Relaxed structures: LiIO3

Hydrostatic pressure was applied to LiIO3. The atoms and the lattice relaxed at each pressure.

LiIO3 (P63), relaxed in r2SCAN (VASP):
{"group": "P6_3", "cell": {"a": 5.461, "c": 5.104}, "sites": [["I", "2b", "1/3", "2/3", 0.9167], ["Li", "2a", 0, 0, 0.4869], ["O", "6c", 0.0948, 0.3407, 0.7483]]}

LiIO3 (P63), relaxed in LDA (GPAW):
{"group": "P6_3", "cell": {"a": 5.341, "c": 4.89}, "sites": [["I", "2b", "1/3", "2/3", 0.9326], ["Li", "2a", 0, 0, 0.4867], ["O", "6c", 0.0618, 0.3364, 0.743]]}

LiIO3 (P63), relaxed in AM05 (SIESTA):
{"group": "P6_3", "cell": {"a": 5.457, "c": 5.119}, "sites": [["I", "2b", "1/3", "2/3", 0.9194], ["Li", "2a", 0, 0, 0.4892], ["O", "6c", 0.0616, 0.3334, 0.7466]]}

LiIO3 (P63), at 2.5 GPa, relaxed in r2SCAN (VASP):
{"group": "P6_3", "cell": {"a": 5.389, "c": 4.944}, "sites": [["I", "2b", "1/3", "2/3", 0.9238], ["Li", "2a", 0, 0, 0.4882], ["O", "6c", 0.088, 0.3406, 0.7455]]}

LiIO3 (P63), at 2.5 GPa, relaxed in PBEsol (VASP):
{"group": "P6_3", "cell": {"a": 5.337, "c": 4.909}, "sites": [["I", "2b", "1/3", "2/3", 0.9279], ["Li", "2a", 0, 0, 0.4885], ["O", "6c", 0.0723, 0.3396, 0.744]]}

LiIO3 (P63), at 2.5 GPa, relaxed in LDA (GPAW):
{"group": "P6_3", "cell": {"a": 5.295, "c": 4.77}, "sites": [["I", "2b", "1/3", "2/3", 0.9409], ["Li", "2a", 0, 0, 0.4859], ["O", "6c", 0.0603, 0.3366, 0.7405]]}

LiIO3 (P63), at 2.5 GPa, relaxed in AM05 (SIESTA):
{"group": "P6_3", "cell": {"a": 5.382, "c": 4.945}, "sites": [["I", "2b", "1/3", "2/3", 0.93], ["Li", "2a", 0, 0, 0.4876], ["O", "6c", 0.0571, 0.3331, 0.7436]]}

LiIO3 (P63), at 5 GPa, relaxed in r2SCAN (VASP):
{"group": "P6_3", "cell": {"a": 5.338, "c": 4.818}, "sites": [["I", "2b", "1/3", "2/3", 0.9305], ["Li", "2a", 0, 0, 0.4877], ["O", "6c", 0.0847, 0.3407, 0.7434]]}

LiIO3 (P63), at 5 GPa, relaxed in PBEsol (VASP):
{"group": "P6_3", "cell": {"a": 5.291, "c": 4.788}, "sites": [["I", "2b", "1/3", "2/3", 0.9351], ["Li", "2a", 0, 0, 0.4879], ["O", "6c", 0.0705, 0.3396, 0.7418]]}

LiIO3 (P63), at 5 GPa, relaxed in LDA (GPAW):
{"group": "P6_3", "cell": {"a": 5.262, "c": 4.666}, "sites": [["I", "2b", "1/3", "2/3", 0.9488], ["Li", "2a", 0, 0, 0.4849], ["O", "6c", 0.0606, 0.3371, 0.7382]]}

LiIO3 (P63), at 5 GPa, relaxed in AM05 (SIESTA):
{"group": "P6_3", "cell": {"a": 5.332, "c": 4.811}, "sites": [["I", "2b", "1/3", "2/3", 0.9395], ["Li", "2a", 0, 0, 0.4867], ["O", "6c", 0.0559, 0.3334, 0.7407]]}

LiIO3 (P63), at 10 GPa, relaxed in r2SCAN (VASP):
{"group": "P6_3", "cell": {"a": 5.272, "c": 4.593}, "sites": [["I", "2b", "1/3", "2/3", 0.9444], ["Li", "2a", 0, 0, 0.4859], ["O", "6c", 0.0833, 0.3418, 0.7393]]}

LiIO3 (P63), at 10 GPa, relaxed in PBEsol (VASP):
{"group": "P6_3", "cell": {"a": 5.233, "c": 4.58}, "sites": [["I", "2b", "1/3", "2/3", 0.9497], ["Li", "2a", 0, 0, 0.4855], ["O", "6c", 0.0716, 0.3406, 0.7377]]}

LiIO3 (P63), at 10 GPa, relaxed in LDA (GPAW):
{"group": "P6_3", "cell": {"a": 5.223, "c": 4.458}, "sites": [["I", "2b", "1/3", "2/3", 0.9669], ["Li", "2a", 0, 0, 0.4809], ["O", "6c", 0.0657, 0.3396, 0.7335]]}

LiIO3 (P63), at 10 GPa, relaxed in AM05 (SIESTA):
{"group": "P6_3", "cell": {"a": 5.276, "c": 4.569}, "sites": [["I", "2b", "1/3", "2/3", 0.9609], ["Li", "2a", 0, 0, 0.4813], ["O", "6c", 0.0609, 0.3359, 0.7354]]}
